Relaxed structures: Sc2ZrN2

In Sc2ZrN2, every Zr atom was replaced by Ti or Hf. Each began in the structure of Sc2ZrN2, and the atoms and the lattice relaxed within its symmetry.

Sc2ZrN2 (Immm), relaxed in PBEsol (our DFT code):
{"group": "Immm", "cell": {"a": 3.191, "b": 4.452, "c": 9.748}, "sites": [["N", "4j", 0, 0.5, 0.3344], ["Sc", "4i", 0, 0, 0.3176], ["Zr", "2a", 0, 0, 0]]}

Sc2ZrN2 (Immm), relaxed in LDA (VASP):
{"group": "Immm", "cell": {"a": 3.169, "b": 4.418, "c": 9.691}, "sites": [["N", "4j", 0, 0.5, 0.3343], ["Sc", "4i", 0, 0, 0.3176], ["Zr", "2a", 0, 0, 0]]}

Sc2ZrN2 (Immm), relaxed in mBEEF (VASP):
{"group": "Immm", "cell": {"a": 3.228, "b": 4.497, "c": 9.8}, "sites": [["N", "4j", 0, 0.5, 0.336], ["Sc", "4i", 0, 0, 0.3194], ["Zr", "2a", 0, 0, 0]]}

Sc2ZrN2 (Immm), relaxed in r2SCAN+rVV10 (our DFT code):
{"group": "Immm", "cell": {"a": 3.217, "b": 4.468, "c": 9.806}, "sites": [["N", "4j", 0, 0.5, 0.3345], ["Sc", "4i", 0, 0, 0.3178], ["Zr", "2a", 0, 0, 0]]}

Sc2ZrN2 (Immm), relaxed in HSE06 (our DFT code):
{"group": "Immm", "cell": {"a": 3.211, "b": 4.468, "c": 9.793}, "sites": [["N", "4j", 0, 0.5, 0.3344], ["Sc", "4i", 0, 0, 0.3174], ["Zr", "2a", 0, 0, 0]]}

Sc2ZrN2 (Immm), relaxed in HISS (our DFT code):
{"group": "Immm", "cell": {"a": 3.21, "b": 4.45, "c": 9.791}, "sites": [["N", "4j", 0, 0.5, 0.3346], ["Sc", "4i", 0, 0, 0.3175], ["Zr", "2a", 0, 0, 0]]}

Sc2TiN2 (Immm), relaxed in PBEsol (our DFT code):
{"group": "Immm", "cell": {"a": 3.064, "b": 4.478, "c": 9.226}, "sites": [["N", "4j", 0, 0.5, 0.3412], ["Sc", "4i", 0, 0, 0.3222], ["Ti", "2a", 0, 0, 0]]}

Sc2TiN2 (Immm), relaxed in LDA (VASP):
{"group": "Immm", "cell": {"a": 3.04, "b": 4.445, "c": 9.156}, "sites": [["N", "4j", 0, 0.5, 0.3413], ["Sc", "4i", 0, 0, 0.3226], ["Ti", "2a", 0, 0, 0]]}

Sc2TiN2 (Immm), relaxed in r2SCAN+rVV10 (our DFT code):
{"group": "Immm", "cell": {"a": 3.084, "b": 4.495, "c": 9.282}, "sites": [["N", "4j", 0, 0.5, 0.3413], ["Sc", "4i", 0, 0, 0.322], ["Ti", "2a", 0, 0, 0]]}

Sc2TiN2 (Immm), relaxed in HSE06 (our DFT code):
{"group": "Immm", "cell": {"a": 3.078, "b": 4.499, "c": 9.262}, "sites": [["N", "4j", 0, 0.5, 0.342], ["Sc", "4i", 0, 0, 0.3212], ["Ti", "2a", 0, 0, 0]]}

Sc2TiN2 (Immm), relaxed in HISS (our DFT code):
{"group": "Immm", "cell": {"a": 3.029, "b": 4.635, "c": 9.108}, "sites": [["N", "4j", 0, 0.5, 0.3412], ["Sc", "4i", 0, 0, 0.3254], ["Ti", "2a", 0, 0, 0]]}

Sc2HfN2 (Immm), relaxed in PBEsol (our DFT code):
{"group": "Immm", "cell": {"a": 3.171, "b": 4.462, "c": 9.642}, "sites": [["Hf", "2a", 0, 0, 0], ["N", "4j", 0, 0.5, 0.3371], ["Sc", "4i", 0, 0, 0.3186]]}

Sc2HfN2 (Immm), relaxed in LDA (VASP):
{"group": "Immm", "cell": {"a": 3.145, "b": 4.431, "c": 9.564}, "sites": [["Hf", "2a", 0, 0, 0], ["N", "4j", 0, 0.5, 0.3375], ["Sc", "4i", 0, 0, 0.3188]]}

Sc2HfN2 (Immm), relaxed in mBEEF (VASP):
{"group": "Immm", "cell": {"a": 3.191, "b": 4.506, "c": 9.673}, "sites": [["Hf", "2a", 0, 0, 0], ["N", "4j", 0, 0.5, 0.3397], ["Sc", "4i", 0, 0, 0.3199]]}

Sc2HfN2 (Immm), relaxed in r2SCAN+rVV10 (our DFT code):
{"group": "Immm", "cell": {"a": 3.19, "b": 4.473, "c": 9.694}, "sites": [["Hf", "2a", 0, 0, 0], ["N", "4j", 0, 0.5, 0.3377], ["Sc", "4i", 0, 0, 0.3187]]}

Sc2HfN2 (Immm), relaxed in HSE06 (our DFT code):
{"group": "Immm", "cell": {"a": 3.194, "b": 4.469, "c": 9.717}, "sites": [["Hf", "2a", 0, 0, 0], ["N", "4j", 0, 0.5, 0.337], ["Sc", "4i", 0, 0, 0.318]]}

Sc2HfN2 (Immm), relaxed in HISS (our DFT code):
{"group": "Immm", "cell": {"a": 3.192, "b": 4.449, "c": 9.712}, "sites": [["Hf", "2a", 0, 0, 0], ["N", "4j", 0, 0.5, 0.3371], ["Sc", "4i", 0, 0, 0.318]]}

Sc2TiN2 (Immm), held on the lattice of Sc2ZrN2, relaxed in r2SCAN (our DFT code):
{"group": "Immm", "cell": {"a": 3.223, "b": 4.478, "c": 9.831}, "sites": [["N", "4j", 0, 0.5, 0.3422], ["Sc", "4i", 0, 0, 0.3162], ["Ti", "2a", 0, 0, 0]]}

Sc2TiN2 (Immm), held on the lattice of Sc2ZrN2, relaxed in PBEsol (our DFT code):
{"group": "Immm", "cell": {"a": 3.191, "b": 4.452, "c": 9.749}, "sites": [["N", "4j", 0, 0.5, 0.3425], ["Sc", "4i", 0, 0, 0.3163], ["Ti", "2a", 0, 0, 0]]}

Sc2TiN2 (Immm), held on the lattice of Sc2ZrN2, relaxed in LDA (VASP):
{"group": "Immm", "cell": {"a": 3.169, "b": 4.418, "c": 9.691}, "sites": [["N", "4j", 0, 0.5, 0.3428], ["Sc", "4i", 0, 0, 0.3161], ["Ti", "2a", 0, 0, 0]]}

Sc2TiN2 (Immm), held on the lattice of Sc2ZrN2, relaxed in r2SCAN+rVV10 (our DFT code):
{"group": "Immm", "cell": {"a": 3.217, "b": 4.467, "c": 9.807}, "sites": [["N", "4j", 0, 0.5, 0.3422], ["Sc", "4i", 0, 0, 0.3166], ["Ti", "2a", 0, 0, 0]]}

Sc2TiN2 (Immm), held on the lattice of Sc2ZrN2, relaxed in HSE06 (our DFT code):
{"group": "Immm", "cell": {"a": 3.211, "b": 4.467, "c": 9.794}, "sites": [["N", "4j", 0, 0.5, 0.3427], ["Sc", "4i", 0, 0, 0.3159], ["Ti", "2a", 0, 0, 0]]}

Sc2TiN2 (Immm), held on the lattice of Sc2ZrN2, relaxed in HISS (our DFT code):
{"group": "Immm", "cell": {"a": 3.211, "b": 4.449, "c": 9.791}, "sites": [["N", "4j", 0, 0.5, 0.3432], ["Sc", "4i", 0, 0, 0.316], ["Ti", "2a", 0, 0, 0]]}
